Relaxed structures: BeO2

In BeO2, every O atom was replaced by S or Se. Each began in the structure of BeO2, and the atoms and the lattice relaxed within its symmetry.

BeO2 (Pa-3), relaxed in N12 (VASP):
{"group": "Pa-3", "cell": {"a": 4.245}, "sites": [["Be", "4a", 0, 0, 0], ["O", "8c", 0.0984, 0.5984, 0.9016]]}

BeO2 (Pa-3), relaxed in ωB97X (VASP):
{"group": "Pa-3", "cell": {"a": 4.31}, "sites": [["Be", "4a", 0, 0, 0], ["O", "8c", 0.096, 0.596, 0.904]]}

BeS2 (Pa-3), relaxed in r2SCAN (our DFT code):
{"group": "Pa-3", "cell": {"a": 5.546}, "sites": [["Be", "4a", 0, 0, 0], ["S", "8c", 0.1075, 0.6075, 0.8925]]}

BeS2 (Pa-3), relaxed in PBEsol (VASP):
{"group": "Pa-3", "cell": {"a": 5.478}, "sites": [["Be", "4a", 0, 0, 0], ["S", "8c", 0.1089, 0.6089, 0.8911]]}

BeS2 (Pa-3), relaxed in N12 (VASP):
{"group": "Pa-3", "cell": {"a": 5.47}, "sites": [["Be", "4a", 0, 0, 0], ["S", "8c", 0.1074, 0.6074, 0.8926]]}

BeS2 (Pa-3), relaxed in r2SCAN+D3(BJ)-ATM (our DFT code):
{"group": "Pa-3", "cell": {"a": 5.52}, "sites": [["Be", "4a", 0, 0, 0], ["S", "8c", 0.1078, 0.6078, 0.8922]]}

BeS2 (Pa-3), relaxed in HSE06 (VASP):
{"group": "Pa-3", "cell": {"a": 5.505}, "sites": [["Be", "4a", 0, 0, 0], ["S", "8c", 0.1071, 0.6071, 0.8929]]}

BeSe2 (Pa-3), relaxed in r2SCAN (our DFT code):
{"group": "Pa-3", "cell": {"a": 5.936}, "sites": [["Be", "4a", 0, 0, 0], ["Se", "8c", 0.1149, 0.6149, 0.8851]]}

BeSe2 (Pa-3), relaxed in N12 (VASP):
{"group": "Pa-3", "cell": {"a": 5.862}, "sites": [["Be", "4a", 0, 0, 0], ["Se", "8c", 0.1162, 0.6162, 0.8838]]}

BeSe2 (Pa-3), relaxed in r2SCAN+D3(BJ)-ATM (our DFT code):
{"group": "Pa-3", "cell": {"a": 5.906}, "sites": [["Be", "4a", 0, 0, 0], ["Se", "8c", 0.1153, 0.6153, 0.8847]]}

BeSe2 (Pa-3), relaxed in ωB97X (VASP):
{"group": "Pa-3", "cell": {"a": 5.991}, "sites": [["Be", "4a", 0, 0, 0], ["Se", "8c", 0.1121, 0.6121, 0.8879]]}
